Relaxed structures: Ti5Se4

In Ti5Se4, one Ti atom in 15 (12-fold site) was replaced by Ni or Ir. All runs used one cell of 27 atoms, in which the atoms and the lattice relaxed.

Ni substituting for Ti (12-fold site) in Ti5Se4 (I4/m), 1 in 15, relaxed in r2SCAN (VASP):
{"group": "I4/m", "cell": {"a": 9.651, "c": 10.436}, "sites": [["Ni", "2a", 0, 0, 0], ["Se", "8h", 0.0603, 0.282, 0], ["Se", "16i", 0.0617, 0.27, 0.3315], ["Ti", "4e", 0, 0, 0.3314], ["Ti", "8h", 0.1258, 0.806, 0.5], ["Ti", "16i", 0.1224, 0.8091, 0.159]]}

Ni substituting for Ti (12-fold site) in Ti5Se4 (I4/m), 1 in 15, relaxed in PBEsol (Quantum ESPRESSO):
{"group": "I4/m", "cell": {"a": 9.555, "c": 10.214}, "sites": [["Ni", "2a", 0, 0, 0], ["Se", "8h", 0.0587, 0.2846, 0], ["Se", "16i", 0.0591, 0.272, 0.3314], ["Ti", "4e", 0, 0, 0.3307], ["Ti", "8h", 0.1273, 0.8062, 0.5], ["Ti", "16i", 0.1245, 0.8081, 0.1594]]}

Ir substituting for Ti (12-fold site) in Ti5Se4 (I4/m), 1 in 15, relaxed in r2SCAN (VASP):
{"group": "I4/m", "cell": {"a": 9.753, "c": 10.312}, "sites": [["Ir", "2a", 0, 0, 0], ["Se", "8h", 0.0638, 0.303, 0], ["Se", "16i", 0.065, 0.2652, 0.3287], ["Ti", "4e", 0, 0, 0.3197], ["Ti", "8h", 0.1224, 0.8083, 0.5], ["Ti", "16i", 0.1214, 0.8076, 0.1479]]}

Ir substituting for Ti (12-fold site) in Ti5Se4 (I4/m), 1 in 15, relaxed in PBEsol (Quantum ESPRESSO):
{"group": "I4/m", "cell": {"a": 9.613, "c": 10.13}, "sites": [["Ir", "2a", 0, 0, 0], ["Se", "8h", 0.0608, 0.2987, 0], ["Se", "16i", 0.0602, 0.2698, 0.33], ["Ti", "4e", 0, 0, 0.3236], ["Ti", "8h", 0.126, 0.8079, 0.5], ["Ti", "16i", 0.1246, 0.807, 0.1542]]}
